Relaxed structures: WMoS3Se

In a sheet of WMoS3Se, every W atom was replaced by V or Nb. Each began in the structure of WMoS3Se, and the atoms and the in-plane lattice relaxed within its symmetry.

A sheet of VMoS3Se, relaxed in PBEsol (VASP):
6
Lattice="5.5029 0 0 0 3.1724 0 0 0 16.2459" pbc="T T F"
Se 4.559 1.586 6.549
S 1.875 0 6.689
V 3.652 0 8.21
Mo 0.95 1.586 8.21
S 4.55 1.586 9.639
S 1.873 0 9.738

A sheet of NbMoS3Se, relaxed in PBEsol (VASP):
6
Lattice="5.6534 0 0 0 3.2647 0 0 0 16.3136" pbc="T T F"
Se 4.744 1.632 6.514
S 1.864 0 6.719
Nb 3.775 0 8.248
Mo 0.954 1.632 8.24
S 1.855 0 9.772
S 4.746 1.632 9.754

A sheet of VMoS3Se, held on the lattice of WMoS3Se, relaxed in PBEsol (VASP):
6
Lattice="5.4946 0 0 0 3.1771 0 0 0 16.2834" pbc="T T F"
Se 4.552 1.589 6.569
S 1.872 0 6.709
V 3.646 0 8.23
Mo 0.95 1.589 8.23
S 4.543 1.589 9.658
S 1.87 0 9.759
